Computed properties of ZrTiVN3 (P312)

This crystal was derived from ZrTiMoN3 (P312; itself made from MoN by substitution) by replacing Mo by V.

Method
We optimised the atoms and lattice with plane-wave r2SCAN, keeping the symmetry. For comparison we relaxed it with the hybrid HSE06 and PBEsol.

Computing times, on virtual CPUs of a shared AMD EPYC server
Method | k-points | One run
r2SCAN | 8×8×6 | 75 s on 2 CPUs
PBEsol | 8×8×6 | 90 s on 1 CPU
HSE06 | 8×8×6 | 3.1 min on 12 CPUs
One run is the wall time to compute the 12-atom cell from scratch, at fixed geometry with those k-points, plus any analysis of its bands, orbitals and charges, which differs between methods.

r2SCAN tends to overstate a metal's moments. HSE06 tends to make a metal's bands too wide and its moments too large, so a GGA is often nearer to measurement. Bulk ZrTiVN3 was computed with parallel spins. At its relaxed geometry under PBEsol, one antiparallel start ends about 30 meV per magnetic atom higher, and no other order was tried. That test may not hold for r2SCAN, which finds much larger moments.

Structure
The crystal is trigonal (P312). Its primitive cell in extended XYZ format, in Å:
12
Lattice="5.2237 0 0 -2.6118 4.5239 0 0 0 5.3543" pbc="T T T"
N -0.841 4.502 1.413
N 0.866 1.545 3.941
N 1.707 3.002 1.413
N 0.841 4.502 3.941
N -0.866 1.545 1.413
N -1.707 3.002 3.941
Ti 0 3.016 2.677
Ti 2.612 1.508 2.677
Zr 0 0 0
Zr 2.612 1.508 0
V 0 0 2.677
V 0 3.016 0

Properties
Method | Formation energy (eV/atom) | Spin moment per atom (μB) | Volume per atom (Å³) | Bulk modulus (GPa)
r2SCAN | −1.480 | 0.32 | 10.54 | n/a
HSE06 | −1.455 | 0.33 | 10.48 | n/a
PBEsol | −1.400 | 0.22 | 10.20 | 267

It has no band gap in r2SCAN, and the states at the Fermi level are mainly V d and Ti d. It has none in HSE06 either. The hybrid HISS in a DFT program has no result, as its electronic state failed the program's own checks.

Stability
At 0 K, PBEsol finds no imaginary vibration at the zone centre.